Computed properties of CuInGeO4 (I-4)

CuInGeO4 was derived from AgInGeO4 (I-4) by replacing Ag by Cu.

The geometry is from PBEsol (our DFT code, 420 eV cutoff) under symmetry constraints. Single-point runs followed with PBEsol+U (VASP; U = 4 eV on Cu d). Values from the machine-learned potential MACE-MPA-0 and r2SCAN (our DFT code) follow a separate relaxation.

Computing times, on virtual CPUs of a shared Intel Xeon server
Method | k-points | One run
PBEsol (our DFT code) | 10×10×10 | 2.7 min on 1 CPU
PBEsol+U (VASP) | 10×10×10 | not given
r2SCAN (our DFT code) | 10×10×10 | 2 min on 1 CPU
MS-PBEl (VASP) | 10×10×10 | not given
HSE06 (our DFT code) | 10×10×10 | 93 s on 12 CPUs
MACE-MPA-0 | n/a | under 1 s on 1 CPU
One run is the wall time to compute the 7-atom cell from scratch, at fixed geometry with those k-points, plus any analysis of its bands, orbitals and charges, which differs between methods.

The density of states is a broadened average over interpolated bands, and can be 20% or more from the value at the Fermi level itself.

The crystal is tetragonal (I-4). Its primitive cell in extended XYZ format, in Å:
7
Lattice="-2.5653 2.5653 3.8617 2.5653 -2.5653 3.8617 2.5653 2.5653 -3.8617" pbc="T T T"
O 1.54 -1.05 2.927
O 1.515 1.025 0.934
O 1.025 3.616 -0.934
O 1.05 1.54 4.796
Ge 2.565 0 1.931
Cu 0 0 0
In 0 0 3.862

Property | Method and value
Formation energy (eV/atom) | PBEsol gives −1.229, MACE-MPA-0 gives −1.385, r2SCAN gives −1.353
Volume per atom (Å³) | PBEsol gives 14.52, MACE-MPA-0 gives 15.33, r2SCAN gives 14.62
Density of states at E_F (states/eV per atom) | PBEsol gives 0.63, PBEsol+U gives 0.55, r2SCAN gives 0.62
Highest phonon at Γ (cm⁻¹) | PBEsol gives 695, MACE-MPA-0 gives 681, r2SCAN gives 738

It has no band gap in PBEsol, and the states at the Fermi level are mainly Cu d.

At 0 K, PBEsol finds it unstable, with imaginary vibration at the zone centre (down to 40i cm⁻¹).